Crystal record: Pb2Hf2O3S3 (Cm)

Pb2Hf2O3S3 was modelled from Pb2Ti2O3S3 (Cm; itself made from PbZrO3 by substitution) by replacing Ti by Hf.

Method
PBEsol: plane-wave DFT (VASP), gave the structure
PBE0: hybrid DFT (VASP), at the PBEsol geometry
MACE-MPA-0: machine-learned potential, relaxed for itself

Computing times, on virtual CPUs of a shared server
Method | k-points | One run
PBEsol (VASP) | 8×8×4 | 3.4 min on 8 CPUs
revTPSS (VASP) | 8×8×4 | 9.4 min on 8 CPUs
PBE0 (VASP) | 4×4×2 | 8.8 min on 16 CPUs
MACE-MPA-0 | n/a | under 1 s on 1 CPU
One run is the wall time to compute the 10-atom cell from scratch, at fixed geometry with those k-points, plus any analysis of its bands, orbitals and charges, which differs between methods.

A machine-learned potential finds that this structure, once disturbed, distorts and gains at least 61 meV per atom. Spin-orbit coupling is left out of the properties listed below, though the crystal holds Pb. The formation energy's elemental references include the S8 molecule.

Properties
Band gap (eV): PBEsol gives 0.72, PBE0 gives 2.26
Formation energy (eV/atom): PBEsol gives −1.724, MACE-MPA-0 gives −1.785
Volume per atom (Å³): PBEsol gives 20.68, MACE-MPA-0 gives 21.05

In PBEsol the gap is indirect; the valence edge is mainly S p; the conduction edge is mainly Hf d.

Stability
At 0 K, MACE-MPA-0 finds it unstable, with imaginary vibration at the zone centre (down to 30i cm⁻¹).

Structure
The crystal is monoclinic (Cm). Its primitive cell in fractional coordinates:
a, b, c = 4.825, 4.825, 8.901 Å; α, β, γ = 88.9°, 88.9°, 86.51°
O 0.532 0.0645 0.3014
O 0.0645 0.532 0.3014
O 0.5754 0.5754 0.4921
S 0.5542 0.0471 0.7424
S 0.0471 0.5542 0.7424
S 0.5618 0.5618 0.0162
Hf 0.5431 0.5431 0.7091
Hf 0.4613 0.4613 0.2865
Pb 0.9459 0.9459 0.9678
Pb 0.9287 0.9287 0.4408